Crystal record: Mg6Pt5Ag (P2/m)

The starting structure is a calculated one from the Alexandria database (agm006069653).

We optimised the atoms and lattice with plane-wave r2SCAN in our DFT code, keeping the symmetry. For comparison we relaxed it with PBEsol (our DFT code), the machine-learned potential PET-OMAD-S and r2SCAN+D3(BJ) (our DFT code).

Computing times, on virtual CPUs of a shared AMD EPYC server
Method | k-points | One run
r2SCAN (our DFT code) | 7×5×5 | 1.9 min on 1 CPU
r2SCAN (VASP) | 7×5×5 | not given
PBEsol (our DFT code) | 7×5×5 | 72 s on 1 CPU
r2SCAN+D3(BJ) (our DFT code) | 7×5×5 | 49 s on 2 CPUs
HSE06 (our DFT code) | 7×5×5 | 54 s on 8 CPUs
HISS (our DFT code) | 7×5×5 | 59 s on 8 CPUs
PET-OMAD-S | n/a | under 1 s on 1 CPU
One run is the wall time to compute the 12-atom cell from scratch, at fixed geometry with those k-points, plus any analysis of its bands, orbitals and charges, which differs between methods.

The density of states is a broadened average over interpolated bands, and can be 20% or more from the value at the Fermi level itself.

Monoclinic, P2/m (No. 10), with a = 4.643 Å, b = 5.951 Å, c = 6.948 Å, β = 99.0°
Mg 2i (0, 0.243, 0), 4o (0.322, 0.246, 0.658)
Ag 1e (1/2, 1/2, 0)
Pt 1d (1/2, 0, 0), 2m (0.173, 0, 0.328), 2n (0.169, 1/2, 0.327)

Property | r2SCAN | PBEsol | PET-OMAD-S | r2SCAN+D3(BJ)
Formation energy (eV/atom) | −0.794 | −0.726 | −0.718 | −0.815
Volume per atom (Å³) | 15.80 | 15.65 | 15.65 | 15.46
Bulk modulus (GPa) | n/a | 124 | 116 | n/a
Density of states within 0.4 eV of E_F (states/eV per atom) | 0.24 | 0.24 | n/a | 0.23
Shear modulus (GPa) | n/a | 61 | 52 | n/a
Debye temperature from elasticity (K) | n/a | 315 | 291 | n/a
Highest phonon at Γ (cm⁻¹) | n/a | 361 | 352 | n/a

It has no band gap in r2SCAN. It has none in HSE06 or HISS either. The force field EAM has no result, as it relaxes the parent to another structure.

At 0 K, PBEsol finds no imaginary vibration at the zone centre.